Relaxed structures: GaScN2

One point defect at a time was put into GaScN2: N vacancy; Ga vacancy; H interstitial. The perfect cell has 32 atoms. Its lattice was held, and the atoms relaxed.

A neutral N vacancy in GaScN2 (P-4m2), 32-atom cell, spin-polarized, relaxed in PBE:
{"group": "Fmm2", "cell": {"a": 13.379, "b": 13.379, "c": 9.434}, "sites": [["Ga", "8d", 0.1203, 0, 0.8725], ["Ga", "8d", 0.1286, 0, 0.3859], ["Ga", "16e", 0.1249, 0.2488, 0.8746], ["N", "4a", 0, 0, 0.9948], ["N", "8b", 0.25, 0.25, 0.4925], ["N", "8c", 0, 0.2495, 0.9941], ["N", "8d", 0.24, 0, 0.993], ["N", "16e", 0.1211, 0.1251, 0.7524], ["N", "16e", 0.1255, 0.1244, 0.2611], ["Sc", "8c", 0, 0.1222, 0.6139], ["Sc", "8c", 0, 0.1244, 0.1289], ["Sc", "16e", 0.25, 0.1244, 0.6248]]}

A neutral Ga vacancy in GaScN2 (P-4m2), 32-atom cell, spin-polarized, relaxed in PBE:
{"group": "I-42m", "cell": {"a": 9.461, "c": 9.434}, "sites": [["Ga", "2b", 0, 0, 0.5], ["Ga", "4c", 0, 0.5, 0], ["Ga", "8i", 0.24, 0.24, 0.5036], ["N", "8i", 0.1195, 0.1195, 0.3799], ["N", "8i", 0.1528, 0.1528, 0.8681], ["N", "16j", 0.12, 0.3724, 0.6172], ["Sc", "16j", 0.0031, 0.2517, 0.2473]]}

A neutral H interstitial in GaScN2 (P-4m2), 32-atom cell, relaxed in PBE:
33
Lattice="6.6897 0 4.7171 0 6.6897 4.7171 -6.6897 0 4.7171" pbc="T T T"
N 4.98 0.009 3.576
N -5.056 0.078 3.647
N -1.733 0.068 3.582
N 1.629 0.05 3.579
N 1.634 3.368 3.647
Ga -0.071 0.201 4.611
Ga 3.309 0.041 4.695
Ga 6.632 0.03 4.721
Ga -3.371 0.065 4.731
Ga -0.058 3.416 4.721
Ga 3.318 3.381 4.731
N -3.392 1.743 5.812
N -0.062 1.744 5.82
N 3.298 1.703 5.812
N -0.038 5.068 5.839
Sc 1.672 5.068 7.04
Sc -5.064 1.733 7.056
Sc -1.736 1.703 7.059
Sc 1.626 1.713 7.056
Sc 4.954 1.743 7.059
Sc -1.725 5.068 7.066
Sc -4.975 5.068 7.236
N -1.733 3.378 8.299
N 1.629 3.396 8.296
N 4.98 3.437 8.293
Ga -0.071 3.246 9.328
Ga 3.309 3.405 9.412
H 1.06 5.068 9.926
N 0.13 5.068 10.4
N -0.062 1.702 10.537
N -3.302 5.068 10.549
N 3.264 5.068 10.546
Sc -1.594 5.068 11.737
